Relaxed structures: Ca2Ir2Ga

Films of Ca2Ir2Ga with (100) faces were cut to different thicknesses. Each has the bulk's composition, and bare surfaces. Indices refer to the conventional cell of the ordered crystal (Immm). The in-plane lattice was held at the bulk's, and all atoms relaxed.

The (100) surface of Ca2Ir2Ga (Immm), 4.0 Å film, relaxed in r2SCAN (VASP):
10
Lattice="5.6728 0 0 0 8.958 0 0 0 15.0046" pbc="T T F"
Ga 0 0 6.038
Ca 2.836 2.075 6.311
Ca 2.836 6.883 6.311
Ir 1.299 4.479 7.113
Ir 4.374 4.479 7.113
Ir 1.537 0 7.891
Ir 4.136 0 7.891
Ca 0 2.404 8.693
Ca 0 6.554 8.693
Ga 2.836 4.479 8.967

The (100) surface of Ca2Ir2Ga (Immm), 4.0 Å film, relaxed in PBEsol (VASP):
10
Lattice="5.6338 0 0 0 8.8679 0 0 0 15.0046" pbc="T T F"
Ga 0 0 6.023
Ca 2.817 2.055 6.328
Ca 2.817 6.813 6.328
Ir 1.296 4.434 7.111
Ir 4.338 4.434 7.111
Ir 1.521 0 7.894
Ir 4.113 0 7.894
Ca 0 2.379 8.676
Ca 0 6.489 8.676
Ga 2.817 4.434 8.982

The (100) surface of Ca2Ir2Ga (Immm), 6.0 Å film, relaxed in r2SCAN (VASP):
15
Lattice="5.6728 0 0 0 8.958 0 0 0 17.0093" pbc="T T F"
Ca 2.836 1.952 6.347
Ca 2.836 7.006 6.347
Ir 1.316 4.479 6.524
Ir 4.357 4.479 6.524
Ga 0 0 6.639
Ir 1.6 0 8.505
Ir 4.073 0 8.505
Ca 0 2.757 8.505
Ga 2.836 4.479 8.505
Ca 0 6.201 8.505
Ga 0 0 10.37
Ir 1.316 4.479 10.486
Ir 4.357 4.479 10.486
Ca 2.836 1.952 10.662
Ca 2.836 7.006 10.662

The (100) surface of Ca2Ir2Ga (Immm), 6.0 Å film, relaxed in PBEsol (VASP):
15
Lattice="5.6338 0 0 0 8.8679 0 0 0 17.0093" pbc="T T F"
Ca 2.817 1.93 6.375
Ca 2.817 6.938 6.375
Ir 1.31 4.434 6.528
Ir 4.324 4.434 6.528
Ga 0 0 6.626
Ir 1.583 0 8.505
Ir 4.051 0 8.505
Ca 0 2.73 8.505
Ga 2.817 4.434 8.505
Ca 0 6.138 8.505
Ga 0 0 10.384
Ir 1.31 4.434 10.482
Ir 4.324 4.434 10.482
Ca 2.817 1.93 10.634
Ca 2.817 6.938 10.634

The (100) surface of Ca2Ir2Ga (Immm), 8.0 Å film, relaxed in r2SCAN (VASP):
20
Lattice="5.6728 0 0 0 8.958 0 0 0 19.0139" pbc="T T F"
Ca 2.836 2.018 6.356
Ca 2.836 6.94 6.356
Ga 0 0 6.473
Ir 1.324 4.479 6.753
Ir 4.349 4.479 6.753
Ir 1.57 0 8.304
Ir 4.103 0 8.304
Ca 0 2.678 8.526
Ca 0 6.28 8.526
Ga 2.836 4.479 8.707
Ga 0 0 10.307
Ca 2.836 1.801 10.488
Ca 2.836 7.157 10.488
Ir 1.266 4.479 10.71
Ir 4.407 4.479 10.71
Ir 1.512 0 12.261
Ir 4.16 0 12.261
Ga 2.836 4.479 12.541
Ca 0 2.461 12.658
Ca 0 6.497 12.658

The (100) surface of Ca2Ir2Ga (Immm), 8.0 Å film, relaxed in PBEsol (VASP):
20
Lattice="5.6338 0 0 0 8.8679 0 0 0 19.0139" pbc="T T F"
Ca 2.817 1.994 6.378
Ca 2.817 6.874 6.378
Ga 0 0 6.467
Ir 1.314 4.434 6.75
Ir 4.32 4.434 6.75
Ir 1.557 0 8.313
Ir 4.077 0 8.313
Ca 0 2.652 8.53
Ca 0 6.216 8.53
Ga 2.817 4.434 8.705
Ga 0 0 10.309
Ca 2.817 1.782 10.484
Ca 2.817 7.086 10.484
Ir 1.26 4.434 10.701
Ir 4.374 4.434 10.701
Ir 1.503 0 12.264
Ir 4.131 0 12.264
Ga 2.817 4.434 12.547
Ca 0 2.44 12.636
Ca 0 6.428 12.636
